Relaxed structures: AgBiO3

Biaxial strain was applied to AgBiO3 in the (0001) plane. Positive strain is tensile. Indices refer to the conventional cell of the ordered crystal (R-3). The atoms and the rest of the lattice relaxed, so that the only stress is the imposed one.

AgBiO3 (R-3), -0.8% biaxial strain in the (0001) plane, relaxed in PBEsol (VASP):
{"group": "R-3", "cell": {"a": 5.657, "c": 15.562}, "sites": [["Ag", "6c", 0, 0, 0.1351], ["Bi", "6c", 0, 0, 0.3451], ["O", "18f", 0.0199, 0.3829, 0.9225]]}

AgBiO3 (R-3), -1.6% biaxial strain in the (0001) plane, relaxed in PBEsol (VASP):
{"group": "R-3", "cell": {"a": 5.612, "c": 15.774}, "sites": [["Ag", "6c", 0, 0, 0.1377], ["Bi", "6c", 0, 0, 0.3451], ["O", "18f", 0.0203, 0.6385, 0.9231]]}

AgBiO3 (R-3), -2.4% biaxial strain in the (0001) plane, relaxed in PBEsol (VASP):
{"group": "R-3", "cell": {"a": 5.566, "c": 15.982}, "sites": [["Ag", "6c", 0, 0, 0.1401], ["Bi", "6c", 0, 0, 0.3452], ["O", "18f", 0.0208, 0.6403, 0.9236]]}

AgBiO3 (R-3), -2.4% biaxial strain in the (0001) plane, other dimensions held, relaxed in PBEsol (VASP):
{"group": "R-3", "cell": {"a": 5.566, "c": 15.347}, "sites": [["Ag", "6c", 0, 0, 0.1354], ["Bi", "6c", 0, 0, 0.3463], ["O", "18f", 0.0215, 0.6375, 0.9209]]}
